Computed properties of CuGaSSe (P3m1)

The starting structure is that of CdSe (P6_3mc), with Cd replaced by equal parts of Cu and Ga and half of the Se replaced by S in one ordered arrangement.

How was it computed?
The geometry is from PBE (VASP, 500 eV cutoff) under symmetry constraints. Values from the machine-learned potential PET-OMat-S follow a separate relaxation.

Computing times, on virtual CPUs of a shared server
Method | k-points | One run
PBE (VASP) | 11×11×6 | 2.2 min on 1 CPU
PET-OMat-S | n/a | under 1 s on 1 CPU
One run is the wall time to compute the 4-atom cell from scratch, at fixed geometry with those k-points, plus any analysis of its bands, orbitals and charges, which differs between methods.

The density of states is a broadened average over interpolated bands, and can be 20% or more from the value at the Fermi level itself. The formation energy's elemental references include the S8 molecule. The Fermi velocity is from interpolated bands, which at times puts it 10 to 20% too low.

What does the calculation predict?
Property | PBE | PET-OMat-S
Formation energy (eV/atom) | −0.403 | −0.410
Volume per atom (Å³) | 21.38 | 21.29
Bulk modulus (GPa) | n/a | 62
Density of states at E_F (states/eV per atom) | 0.25 | n/a
Highest phonon at Γ (cm⁻¹) | 269 | 273
Mean Fermi velocity (10⁵ m/s) | 2.3 | n/a

It has no band gap in PBE, and the states at the Fermi level are mainly Cu d and Se p.

What is known of its stability?
At 0 K, PBE finds no imaginary vibration at the zone centre.

Where are the atoms?
data_CuGaSSe
_symmetry_space_group_name_H-M 'P3m1'
_symmetry_Int_Tables_number 156
_cell_length_a 3.928
_cell_length_b 3.928
_cell_length_c 6.4
_cell_angle_alpha 90
_cell_angle_beta 90
_cell_angle_gamma 120
loop_
_atom_site_label
_atom_site_fract_x
_atom_site_fract_y
_atom_site_fract_z
S1 0.3333 0.6667 0.8598
Cu1 0.3333 0.6667 0.498
Ga1 0 0 0.0114
Se1 0 0 0.3825